Relaxed structures: Cu3SbS4

In Cu3SbS4, one Cu atom in 12 (site 2 of 2) was replaced by Ga, In or Sn. All runs used one cell of 32 atoms, in which the atoms and the lattice relaxed.

Ga substituting for Cu (site 2 of 2) in Cu3SbS4 (I-42m), 1 in 12, relaxed in r2SCAN:
{"group": "I-4", "cell": {"a": 7.667, "c": 21.589}, "sites": [["Cu", "2a", 0, 0, 0], ["Cu", "2b", 0, 0, 0.5], ["Cu", "2c", 0, 0.5, 0.25], ["Cu", "4e", 0, 0, 0.2549], ["Cu", "4f", 0, 0.5, 0.0009], ["Cu", "8g", 0.2479, 0.7517, 0.6223], ["Ga", "2d", 0, 0.5, 0.75], ["S", "8g", 0.0139, 0.7512, 0.0586], ["S", "8g", 0.0154, 0.7499, 0.5569], ["S", "8g", 0.0208, 0.2535, 0.3096], ["S", "8g", 0.0252, 0.2463, 0.8074], ["Sb", "8g", 0.2422, 0.7518, 0.3761]]}

Ga substituting for Cu (site 2 of 2) in Cu3SbS4 (I-42m), 1 in 12, relaxed in PBEsol:
{"group": "I-4", "cell": {"a": 7.608, "c": 21.409}, "sites": [["Cu", "2a", 0, 0, 0], ["Cu", "2b", 0, 0, 0.5], ["Cu", "2c", 0, 0.5, 0.25], ["Cu", "4e", 0, 0, 0.2548], ["Cu", "4f", 0, 0.5, 0.0012], ["Cu", "8g", 0.2481, 0.7514, 0.6227], ["Ga", "2d", 0, 0.5, 0.75], ["S", "8g", 0.0179, 0.7513, 0.0578], ["S", "8g", 0.0202, 0.7495, 0.556], ["S", "8g", 0.0236, 0.2535, 0.3087], ["S", "8g", 0.0253, 0.2439, 0.8077], ["Sb", "8g", 0.2416, 0.7524, 0.3766]]}

In substituting for Cu (site 2 of 2) in Cu3SbS4 (I-42m), 1 in 12, relaxed in r2SCAN:
{"group": "I-4", "cell": {"a": 7.713, "c": 21.656}, "sites": [["Cu", "2a", 0, 0, 0], ["Cu", "2b", 0, 0, 0.5], ["Cu", "2c", 0, 0.5, 0.25], ["Cu", "4e", 0, 0, 0.2545], ["Cu", "4f", 0, 0.5, 0.501], ["Cu", "8g", 0.2428, 0.2515, 0.3791], ["In", "2d", 0, 0.5, 0.75], ["S", "8g", 0.0126, 0.749, 0.0568], ["S", "8g", 0.0161, 0.7509, 0.5574], ["S", "8g", 0.0221, 0.2529, 0.3089], ["S", "8g", 0.0228, 0.2316, 0.8131], ["Sb", "8g", 0.238, 0.7502, 0.3774]]}

In substituting for Cu (site 2 of 2) in Cu3SbS4 (I-42m), 1 in 12, relaxed in PBEsol:
{"group": "I-4", "cell": {"a": 7.653, "c": 21.465}, "sites": [["Cu", "2a", 0, 0, 0], ["Cu", "2b", 0, 0, 0.5], ["Cu", "2c", 0, 0.5, 0.25], ["Cu", "4e", 0, 0, 0.2542], ["Cu", "4f", 0, 0.5, 0.5009], ["Cu", "8g", 0.2427, 0.2518, 0.3788], ["In", "2d", 0, 0.5, 0.75], ["S", "8g", 0.0167, 0.7491, 0.0559], ["S", "8g", 0.0208, 0.7508, 0.5565], ["S", "8g", 0.0231, 0.2298, 0.8135], ["S", "8g", 0.0248, 0.2527, 0.3079], ["Sb", "8g", 0.237, 0.7507, 0.3779]]}

Sn substituting for Cu (site 2 of 2) in Cu3SbS4 (I-42m), 1 in 12, relaxed in r2SCAN:
{"group": "I-4", "cell": {"a": 7.72, "c": 21.799}, "sites": [["Cu", "2a", 0, 0, 0], ["Cu", "2b", 0, 0, 0.5], ["Cu", "2c", 0, 0.5, 0.25], ["Cu", "4e", 0, 0, 0.2583], ["Cu", "4f", 0, 0.5, 0.5031], ["Cu", "8g", 0.2428, 0.2513, 0.3822], ["S", "8g", 0.0107, 0.7469, 0.0559], ["S", "8g", 0.0116, 0.7535, 0.5572], ["S", "8g", 0.0236, 0.2563, 0.3117], ["S", "8g", 0.0453, 0.2319, 0.8078], ["Sb", "8g", 0.2418, 0.7472, 0.3758], ["Sn", "2d", 0, 0.5, 0.75]]}

Sn substituting for Cu (site 2 of 2) in Cu3SbS4 (I-42m), 1 in 12, relaxed in PBEsol:
{"group": "I-4", "cell": {"a": 7.649, "c": 21.619}, "sites": [["Cu", "2a", 0, 0, 0], ["Cu", "2b", 0, 0, 0.5], ["Cu", "2c", 0, 0.5, 0.25], ["Cu", "4e", 0, 0, 0.2569], ["Cu", "4f", 0, 0.5, 0.5021], ["Cu", "8g", 0.2422, 0.2523, 0.3822], ["S", "8g", 0.0125, 0.7479, 0.0554], ["S", "8g", 0.0157, 0.7525, 0.5563], ["S", "8g", 0.0289, 0.2555, 0.3099], ["S", "8g", 0.0431, 0.2293, 0.8096], ["Sb", "8g", 0.2397, 0.7493, 0.3755], ["Sn", "2d", 0, 0.5, 0.75]]}
